Relaxed structures: SnGe5

In SnGe5, every Sn atom was replaced by Si or Pb. Each began in the structure of SnGe5, and the atoms and the lattice relaxed within its symmetry.

SnGe5 (P-4m2), relaxed in r2SCAN (our DFT code):
{"group": "P-4m2", "cell": {"a": 4.122, "c": 17.51}, "sites": [["Ge", "1b", 0.5, 0.5, 0], ["Ge", "1d", 0, 0, 0.5], ["Ge", "2e", 0, 0, 0.1589], ["Ge", "2f", 0.5, 0.5, 0.3177], ["Ge", "2g", 0, 0.5, 0.2386], ["Ge", "2g", 0, 0.5, 0.9205], ["Sn", "2g", 0, 0.5, 0.5908]]}

SnGe5 (P-4m2), relaxed in PBEsol (our DFT code):
{"group": "P-4m2", "cell": {"a": 4.12, "c": 17.481}, "sites": [["Ge", "1b", 0.5, 0.5, 0], ["Ge", "1d", 0, 0, 0.5], ["Ge", "2e", 0, 0, 0.1589], ["Ge", "2f", 0.5, 0.5, 0.3176], ["Ge", "2g", 0, 0.5, 0.2385], ["Ge", "2g", 0, 0.5, 0.9205], ["Sn", "2g", 0, 0.5, 0.5909]]}

SnGe5 (P-4m2), relaxed in SOGGA (VASP):
{"group": "P-4m2", "cell": {"a": 4.101, "c": 17.393}, "sites": [["Ge", "1b", 0.5, 0.5, 0], ["Ge", "1d", 0, 0, 0.5], ["Ge", "2e", 0, 0, 0.1588], ["Ge", "2f", 0.5, 0.5, 0.3172], ["Ge", "2g", 0, 0.5, 0.2382], ["Ge", "2g", 0, 0.5, 0.9206], ["Sn", "2g", 0, 0.5, 0.591]]}

SnGe5 (P-4m2), relaxed in r2SCAN+rVV10 (our DFT code):
{"group": "P-4m2", "cell": {"a": 4.106, "c": 17.439}, "sites": [["Ge", "1b", 0.5, 0.5, 0], ["Ge", "1d", 0, 0, 0.5], ["Ge", "2e", 0, 0, 0.1589], ["Ge", "2f", 0.5, 0.5, 0.3175], ["Ge", "2g", 0, 0.5, 0.2385], ["Ge", "2g", 0, 0.5, 0.9205], ["Sn", "2g", 0, 0.5, 0.5909]]}

SnGe5 (P-4m2), relaxed in HSE06 (our DFT code):
{"group": "P-4m2", "cell": {"a": 4.125, "c": 17.521}, "sites": [["Ge", "1b", 0.5, 0.5, 0], ["Ge", "1d", 0, 0, 0.5], ["Ge", "2e", 0, 0, 0.1592], ["Ge", "2f", 0.5, 0.5, 0.3181], ["Ge", "2g", 0, 0.5, 0.2389], ["Ge", "2g", 0, 0.5, 0.9204], ["Sn", "2g", 0, 0.5, 0.5906]]}

SnGe5 (P-4m2), relaxed in HISS (our DFT code):
{"group": "P-4m2", "cell": {"a": 4.093, "c": 17.395}, "sites": [["Ge", "1b", 0.5, 0.5, 0], ["Ge", "1d", 0, 0, 0.5], ["Ge", "2e", 0, 0, 0.1592], ["Ge", "2f", 0.5, 0.5, 0.3182], ["Ge", "2g", 0, 0.5, 0.2389], ["Ge", "2g", 0, 0.5, 0.9204], ["Sn", "2g", 0, 0.5, 0.5906]]}

SiGe5 (P-4m2), relaxed in r2SCAN (our DFT code):
{"group": "P-4m2", "cell": {"a": 3.983, "c": 16.872}, "sites": [["Ge", "1b", 0.5, 0.5, 0], ["Ge", "1d", 0, 0, 0.5], ["Ge", "2e", 0, 0, 0.1688], ["Ge", "2f", 0.5, 0.5, 0.3379], ["Ge", "2g", 0, 0.5, 0.2532], ["Ge", "2g", 0, 0.5, 0.9156], ["Si", "2g", 0, 0.5, 0.5813]]}

SiGe5 (P-4m2), relaxed in PBEsol (our DFT code):
{"group": "P-4m2", "cell": {"a": 3.983, "c": 16.854}, "sites": [["Ge", "1b", 0.5, 0.5, 0], ["Ge", "1d", 0, 0, 0.5], ["Ge", "2e", 0, 0, 0.169], ["Ge", "2f", 0.5, 0.5, 0.3382], ["Ge", "2g", 0, 0.5, 0.2534], ["Ge", "2g", 0, 0.5, 0.9155], ["Si", "2g", 0, 0.5, 0.5811]]}

SiGe5 (P-4m2), relaxed in SOGGA (VASP):
{"group": "P-4m2", "cell": {"a": 3.966, "c": 16.784}, "sites": [["Ge", "1b", 0.5, 0.5, 0], ["Ge", "1d", 0, 0, 0.5], ["Ge", "2e", 0, 0, 0.169], ["Ge", "2f", 0.5, 0.5, 0.3381], ["Ge", "2g", 0, 0.5, 0.2534], ["Ge", "2g", 0, 0.5, 0.9155], ["Si", "2g", 0, 0.5, 0.5811]]}

SiGe5 (P-4m2), relaxed in r2SCAN+rVV10 (our DFT code):
{"group": "P-4m2", "cell": {"a": 3.971, "c": 16.818}, "sites": [["Ge", "1b", 0.5, 0.5, 0], ["Ge", "1d", 0, 0, 0.5], ["Ge", "2e", 0, 0, 0.1688], ["Ge", "2f", 0.5, 0.5, 0.3378], ["Ge", "2g", 0, 0.5, 0.2531], ["Ge", "2g", 0, 0.5, 0.9156], ["Si", "2g", 0, 0.5, 0.5813]]}

SiGe5 (P-4m2), relaxed in HSE06 (our DFT code):
{"group": "P-4m2", "cell": {"a": 3.989, "c": 16.903}, "sites": [["Ge", "1b", 0.5, 0.5, 0], ["Ge", "1d", 0, 0, 0.5], ["Ge", "2e", 0, 0, 0.1689], ["Ge", "2f", 0.5, 0.5, 0.338], ["Ge", "2g", 0, 0.5, 0.2533], ["Ge", "2g", 0, 0.5, 0.9155], ["Si", "2g", 0, 0.5, 0.5812]]}

SiGe5 (P-4m2), relaxed in HISS (our DFT code):
{"group": "P-4m2", "cell": {"a": 3.962, "c": 16.788}, "sites": [["Ge", "1b", 0.5, 0.5, 0], ["Ge", "1d", 0, 0, 0.5], ["Ge", "2e", 0, 0, 0.1687], ["Ge", "2f", 0.5, 0.5, 0.3376], ["Ge", "2g", 0, 0.5, 0.253], ["Ge", "2g", 0, 0.5, 0.9156], ["Si", "2g", 0, 0.5, 0.5814]]}

PbGe5 (P-4m2), relaxed in PBEsol (our DFT code):
{"group": "P-4m2", "cell": {"a": 4.144, "c": 17.931}, "sites": [["Ge", "1b", 0.5, 0.5, 0], ["Ge", "1d", 0, 0, 0.5], ["Ge", "2e", 0, 0, 0.1544], ["Ge", "2f", 0.5, 0.5, 0.309], ["Ge", "2g", 0, 0.5, 0.2323], ["Ge", "2g", 0, 0.5, 0.9227], ["Pb", "2g", 0, 0.5, 0.5948]]}

PbGe5 (P-4m2), relaxed in SOGGA (VASP):
{"group": "P-4m2", "cell": {"a": 4.126, "c": 17.806}, "sites": [["Ge", "1b", 0.5, 0.5, 0], ["Ge", "1d", 0, 0, 0.5], ["Ge", "2e", 0, 0, 0.1546], ["Ge", "2f", 0.5, 0.5, 0.3091], ["Ge", "2g", 0, 0.5, 0.2324], ["Ge", "2g", 0, 0.5, 0.9226], ["Pb", "2g", 0, 0.5, 0.5948]]}

PbGe5 (P-4m2), relaxed in r2SCAN+rVV10 (our DFT code):
{"group": "P-4m2", "cell": {"a": 4.135, "c": 17.786}, "sites": [["Ge", "1b", 0.5, 0.5, 0], ["Ge", "1d", 0, 0, 0.5], ["Ge", "2e", 0, 0, 0.155], ["Ge", "2f", 0.5, 0.5, 0.31], ["Ge", "2g", 0, 0.5, 0.2331], ["Ge", "2g", 0, 0.5, 0.9224], ["Pb", "2g", 0, 0.5, 0.5944]]}

PbGe5 (P-4m2), relaxed in HSE06 (our DFT code):
{"group": "P-4m2", "cell": {"a": 4.16, "c": 17.795}, "sites": [["Ge", "1b", 0.5, 0.5, 0], ["Ge", "1d", 0, 0, 0.5], ["Ge", "2e", 0, 0, 0.1559], ["Ge", "2f", 0.5, 0.5, 0.3116], ["Ge", "2g", 0, 0.5, 0.2341], ["Ge", "2g", 0, 0.5, 0.922], ["Pb", "2g", 0, 0.5, 0.5938]]}

PbGe5 (P-4m2), relaxed in HISS (our DFT code):
{"group": "P-4m2", "cell": {"a": 4.126, "c": 17.649}, "sites": [["Ge", "1b", 0.5, 0.5, 0], ["Ge", "1d", 0, 0, 0.5], ["Ge", "2e", 0, 0, 0.1562], ["Ge", "2f", 0.5, 0.5, 0.3121], ["Ge", "2g", 0, 0.5, 0.2345], ["Ge", "2g", 0, 0.5, 0.9219], ["Pb", "2g", 0, 0.5, 0.5935]]}
